Relaxed structures: EuPtGe3

In EuPtGe3, every Pt atom was replaced by Ni or Pd. Each began in the structure of EuPtGe3, and the atoms and the lattice relaxed within its symmetry.

EuNiGe3 (I4mm), held on the lattice of EuPtGe3, spin-polarized, relaxed in PBEsol (VASP):
{"group": "I4mm", "cell": {"a": 4.439, "c": 9.951}, "sites": [["Eu", "2a", 0, 0, 0.9936], ["Ge", "2a", 0, 0, 0.4171], ["Ge", "4b", 0, 0.5, 0.2501], ["Ni", "2a", 0, 0, 0.6548]]}
